Relaxed structures: Mo3WS8

In Mo3WS8, every Mo atom was replaced by V, Nb or Ta. Each began in the structure of Mo3WS8, and the atoms and the lattice relaxed within its symmetry.

Ta3WS8 (Imm2), relaxed in PBE+D3(BJ) (VASP):
{"group": "Imm2", "cell": {"a": 3.267, "b": 24.022, "c": 5.662}, "sites": [["S", "4d", 0, 0.064, 0.6713], ["S", "4d", 0, 0.1844, 0.3337], ["S", "4d", 0, 0.3157, 0.3335], ["S", "4d", 0, 0.435, 0.6621], ["Ta", "2a", 0, 0, 0.3299], ["Ta", "4d", 0, 0.25, 0.6668], ["W", "2b", 0, 0.5, 0.3354]]}

V3WS8 (Imm2), held on the lattice of Mo3WS8, spin-polarized, relaxed in PBE+D3(BJ) (VASP):
{"group": "Imm2", "cell": {"a": 3.15, "b": 24.184, "c": 5.457}, "sites": [["S", "4d", 0, 0.0633, 0.6607], ["S", "4d", 0, 0.1886, 0.3325], ["S", "4d", 0, 0.3115, 0.3332], ["S", "4d", 0, 0.4373, 0.6741], ["V", "2a", 0, 0, 0.3298], ["V", "4d", 0, 0.2499, 0.6661], ["W", "2b", 0, 0.5, 0.3371]]}
